Relaxed structures: AlN

A uniaxial stress strained AlN along [001]. Positive strain is tensile. The atoms and the rest of the lattice relaxed, so that the only stress is the imposed one.

AlN (Fm-3m), relaxed in HSE06 (VASP):
{"group": "Fm-3m", "cell": {"a": 4.031}, "sites": [["Al", "4a", 0, 0, 0], ["N", "4b", 0, 0, 0.5]]}

AlN (Fm-3m), relaxed in rVV10 (Quantum ESPRESSO):
{"group": "Fm-3m", "cell": {"a": 4.095}, "sites": [["Al", "4a", 0, 0, 0], ["N", "4b", 0, 0, 0.5]]}

AlN (Fm-3m), -1.5% uniaxial strain along [001], relaxed in HSE06 (VASP):
{"group": "I4/mmm", "cell": {"a": 2.863, "c": 3.97}, "sites": [["Al", "2a", 0, 0, 0], ["N", "2b", 0, 0, 0.5]]}

AlN (Fm-3m), -1.5% uniaxial strain along [001], relaxed in PBEsol (ABINIT):
{"group": "I4/mmm", "cell": {"a": 2.871, "c": 3.983}, "sites": [["Al", "2a", 0, 0, 0], ["N", "2b", 0, 0, 0.5]]}

AlN (Fm-3m), -1.5% uniaxial strain along [001], relaxed in r2SCAN (VASP):
{"group": "I4/mmm", "cell": {"a": 2.865, "c": 3.973}, "sites": [["Al", "2a", 0, 0, 0], ["N", "2b", 0, 0, 0.5]]}

AlN (Fm-3m), -1.5% uniaxial strain along [001], relaxed in rVV10 (Quantum ESPRESSO):
{"group": "I4/mmm", "cell": {"a": 2.909, "c": 4.034}, "sites": [["Al", "2a", 0, 0, 0], ["N", "2b", 0, 0, 0.5]]}

AlN (Fm-3m), -0.75% uniaxial strain along [001], relaxed in HSE06 (VASP):
{"group": "I4/mmm", "cell": {"a": 2.856, "c": 4.001}, "sites": [["Al", "2a", 0, 0, 0], ["N", "2b", 0, 0, 0.5]]}

AlN (Fm-3m), -0.75% uniaxial strain along [001], relaxed in PBEsol (ABINIT):
{"group": "I4/mmm", "cell": {"a": 2.865, "c": 4.014}, "sites": [["Al", "2a", 0, 0, 0], ["N", "2b", 0, 0, 0.5]]}

AlN (Fm-3m), -0.75% uniaxial strain along [001], relaxed in r2SCAN (VASP):
{"group": "I4/mmm", "cell": {"a": 2.858, "c": 4.004}, "sites": [["Al", "2a", 0, 0, 0], ["N", "2b", 0, 0, 0.5]]}

AlN (Fm-3m), -0.75% uniaxial strain along [001], relaxed in rVV10 (Quantum ESPRESSO):
{"group": "I4/mmm", "cell": {"a": 2.902, "c": 4.065}, "sites": [["Al", "2a", 0, 0, 0], ["N", "2b", 0, 0, 0.5]]}

AlN (Fm-3m), +0.75% uniaxial strain along [001], relaxed in HSE06 (VASP):
{"group": "I4/mmm", "cell": {"a": 2.844, "c": 4.061}, "sites": [["Al", "2a", 0, 0, 0], ["N", "2b", 0, 0, 0.5]]}

AlN (Fm-3m), +0.75% uniaxial strain along [001], relaxed in PBEsol (ABINIT):
{"group": "I4/mmm", "cell": {"a": 2.854, "c": 4.074}, "sites": [["Al", "2a", 0, 0, 0], ["N", "2b", 0, 0, 0.5]]}

AlN (Fm-3m), +0.75% uniaxial strain along [001], relaxed in r2SCAN (VASP):
{"group": "I4/mmm", "cell": {"a": 2.847, "c": 4.064}, "sites": [["Al", "2a", 0, 0, 0], ["N", "2b", 0, 0, 0.5]]}

AlN (Fm-3m), +0.75% uniaxial strain along [001], relaxed in rVV10 (Quantum ESPRESSO):
{"group": "I4/mmm", "cell": {"a": 2.89, "c": 4.126}, "sites": [["Al", "2a", 0, 0, 0], ["N", "2b", 0, 0, 0.5]]}

AlN (Fm-3m), +1.5% uniaxial strain along [001], relaxed in HSE06 (VASP):
{"group": "I4/mmm", "cell": {"a": 2.839, "c": 4.091}, "sites": [["Al", "2a", 0, 0, 0], ["N", "2b", 0, 0, 0.5]]}

AlN (Fm-3m), +1.5% uniaxial strain along [001], relaxed in PBEsol (ABINIT):
{"group": "I4/mmm", "cell": {"a": 2.849, "c": 4.105}, "sites": [["Al", "2a", 0, 0, 0], ["N", "2b", 0, 0, 0.5]]}

AlN (Fm-3m), +1.5% uniaxial strain along [001], relaxed in r2SCAN (VASP):
{"group": "I4/mmm", "cell": {"a": 2.841, "c": 4.094}, "sites": [["Al", "2a", 0, 0, 0], ["N", "2b", 0, 0, 0.5]]}

AlN (Fm-3m), +1.5% uniaxial strain along [001], relaxed in rVV10 (Quantum ESPRESSO):
{"group": "I4/mmm", "cell": {"a": 2.884, "c": 4.157}, "sites": [["Al", "2a", 0, 0, 0], ["N", "2b", 0, 0, 0.5]]}

AlN (Fm-3m), +1.5% uniaxial strain along [001], other dimensions held, relaxed in HSE06 (VASP):
{"group": "I4/mmm", "cell": {"a": 2.85, "c": 4.091}, "sites": [["Al", "2a", 0, 0, 0], ["N", "2b", 0, 0, 0.5]]}

AlN (Fm-3m), +1.5% uniaxial strain along [001], other dimensions held, relaxed in PBEsol (ABINIT):
{"group": "I4/mmm", "cell": {"a": 2.86, "c": 4.105}, "sites": [["Al", "2a", 0, 0, 0], ["N", "2b", 0, 0, 0.5]]}

AlN (Fm-3m), +1.5% uniaxial strain along [001], other dimensions held, relaxed in r2SCAN (VASP):
{"group": "I4/mmm", "cell": {"a": 2.852, "c": 4.094}, "sites": [["Al", "2a", 0, 0, 0], ["N", "2b", 0, 0, 0.5]]}

AlN (Fm-3m), +1.5% uniaxial strain along [001], other dimensions held, relaxed in rVV10 (Quantum ESPRESSO):
{"group": "I4/mmm", "cell": {"a": 2.896, "c": 4.157}, "sites": [["Al", "2a", 0, 0, 0], ["N", "2b", 0, 0, 0.5]]}
